Relaxed structures: K3BrI2

In K3BrI2, every K atom was replaced by Na, Rb or Ag. Each began in the structure of K3BrI2, and the atoms and the lattice relaxed within its symmetry.

Na3BrI2 (P-3m1), relaxed in PBE (GPAW):
{"group": "P-3m1", "cell": {"a": 4.505, "c": 11.033}, "sites": [["Br", "1a", 0, 0, 0], ["I", "2d", "1/3", "2/3", 0.6743], ["Na", "1b", 0, 0, 0.5], ["Na", "2d", "1/3", "2/3", 0.1513]]}

Rb3BrI2 (P-3m1), held on the lattice of K3BrI2, relaxed in PBE (GPAW):
{"group": "P-3m1", "cell": {"a": 4.948, "c": 12.16}, "sites": [["Br", "1a", 0, 0, 0], ["I", "2d", "1/3", "2/3", 0.6746], ["Rb", "1b", 0, 0, 0.5], ["Rb", "2d", "1/3", "2/3", 0.1508]]}
